Relaxed structures: AcOBr

Films of AcOBr with (100) faces were cut to different thicknesses. Each has the bulk's composition, and bare surfaces. The in-plane lattice was held at the bulk's, and all atoms relaxed.

The (100) surface of AcOBr (P4/nmm), 4.3 Å film, relaxed in HSE06:
6
Lattice="4.2866 0 0 0 7.6606 0 0 0 15.1308" pbc="T T F"
Br 0 3.224 5.853
O 2.143 7.001 6.853
Ac 0 6.111 7.441
Ac 2.143 1.55 7.69
O 0 0.66 8.278
Br 2.143 4.437 9.278

The (100) surface of AcOBr (P4/nmm), 4.3 Å film, relaxed in PBEsol:
6
Lattice="4.2616 0 0 0 7.4321 0 0 0 15.1308" pbc="T T F"
Br 0 3.077 5.843
O 2.131 6.793 6.822
Ac 0 5.9 7.41
Ac 2.131 1.533 7.721
O 0 0.64 8.308
Br 2.131 4.355 9.288

The (100) surface of AcOBr (P4/nmm), 4.3 Å film, relaxed in r2SCAN:
6
Lattice="4.3074 0 0 0 7.5983 0 0 0 15.1308" pbc="T T F"
Br 0 3.166 5.842
O 2.154 6.95 6.832
Ac 0 6.051 7.41
Ac 2.154 1.547 7.721
O 0 0.649 8.299
Br 2.154 4.432 9.289

The (100) surface of AcOBr (P4/nmm), 4.3 Å film, relaxed in r2SCAN+D3(BJ)-ATM:
6
Lattice="4.2993 0 0 0 7.5249 0 0 0 15.1308" pbc="T T F"
Br 0 3.116 5.829
O 2.15 6.885 6.818
Ac 0 5.985 7.393
Ac 2.15 1.54 7.738
O 0 0.64 8.313
Br 2.15 4.409 9.302

The (100) surface of AcOBr (P4/nmm), 6.4 Å film, relaxed in HSE06:
9
Lattice="4.2866 0 0 0 7.6606 0 0 0 17.2616" pbc="T T F"
Br 0 2.898 6.419
Ac 0 6.452 6.645
O 2.143 7.433 6.637
O 0 0.051 8.631
Ac 2.143 1.358 8.631
Br 2.143 4.857 8.631
Ac 0 6.452 10.616
O 2.143 7.433 10.625
Br 0 2.898 10.842

The (100) surface of AcOBr (P4/nmm), 6.4 Å film, relaxed in PBEsol:
9
Lattice="4.2616 0 0 0 7.4321 0 0 0 17.2616" pbc="T T F"
Br 0 2.828 6.438
Ac 0 6.228 6.646
O 2.131 7.224 6.639
O 0 0.041 8.631
Ac 2.131 1.342 8.631
Br 2.131 4.701 8.631
Ac 0 6.228 10.615
O 2.131 7.224 10.622
Br 0 2.828 10.824

The (100) surface of AcOBr (P4/nmm), 6.4 Å film, relaxed in r2SCAN:
9
Lattice="4.3074 0 0 0 7.5983 0 0 0 17.2616" pbc="T T F"
Br 0 2.853 6.399
Ac 0 6.404 6.628
O 2.154 7.383 6.631
O 0 0.05 8.631
Ac 2.154 1.368 8.631
Br 2.154 4.811 8.631
Ac 0 6.404 10.633
O 2.154 7.383 10.631
Br 0 2.853 10.863

The (100) surface of AcOBr (P4/nmm), 6.4 Å film, relaxed in r2SCAN+D3(BJ)-ATM:
9
Lattice="4.2993 0 0 0 7.5249 0 0 0 17.2616" pbc="T T F"
Br 0 2.835 6.385
Ac 0 6.332 6.623
O 2.15 7.314 6.627
O 0 0.047 8.631
Ac 2.15 1.359 8.631
Br 2.15 4.756 8.631
Ac 0 6.332 10.639
O 2.15 7.314 10.635
Br 0 2.835 10.877

The (100) surface of AcOBr (P4/nmm), 8.5 Å film, relaxed in HSE06:
12
Lattice="4.2866 0 0 0 7.6606 0 0 0 19.3925" pbc="T T F"
Br 0 2.826 6.386
O 2.143 7.179 6.608
Ac 0 6.139 6.781
Ac 2.143 1.153 8.415
O 0 7.579 8.634
Br 2.143 4.846 8.842
Br 0 2.814 10.551
O 2.143 0.082 10.758
Ac 0 6.508 10.977
Ac 2.143 1.521 12.611
O 0 0.481 12.785
Br 2.143 4.834 13.006

The (100) surface of AcOBr (P4/nmm), 8.5 Å film, relaxed in PBEsol:
12
Lattice="4.2616 0 0 0 7.4321 0 0 0 19.3925" pbc="T T F"
Br 0 2.724 6.405
O 2.131 7.013 6.619
Ac 0 5.978 6.768
Ac 2.131 1.18 8.451
O 0 7.362 8.65
Br 2.131 4.664 8.8
Br 0 2.768 10.592
O 2.131 0.07 10.743
Ac 0 6.252 10.942
Ac 2.131 1.454 12.625
O 0 0.419 12.773
Br 2.131 4.708 12.988

The (100) surface of AcOBr (P4/nmm), 8.5 Å film, relaxed in r2SCAN:
12
Lattice="4.3074 0 0 0 7.5983 0 0 0 19.3925" pbc="T T F"
Br 0 2.789 6.363
O 2.154 7.159 6.595
Ac 0 6.123 6.745
Ac 2.154 1.181 8.428
O 0 7.527 8.632
Br 2.154 4.792 8.804
Br 0 2.806 10.588
O 2.154 0.071 10.761
Ac 0 6.417 10.964
Ac 2.154 1.476 12.647
O 0 0.44 12.797
Br 2.154 4.81 13.029

The (100) surface of AcOBr (P4/nmm), 8.5 Å film, relaxed in r2SCAN+D3(BJ)-ATM:
12
Lattice="4.2993 0 0 0 7.5249 0 0 0 19.3925" pbc="T T F"
Br 0 2.757 6.354
O 2.15 7.105 6.592
Ac 0 6.073 6.733
Ac 2.15 1.188 8.439
O 0 7.458 8.634
Br 2.15 4.734 8.79
Br 0 2.791 10.602
O 2.15 0.067 10.758
Ac 0 6.337 10.953
Ac 2.15 1.452 12.659
O 0 0.42 12.8
Br 2.15 4.768 13.039
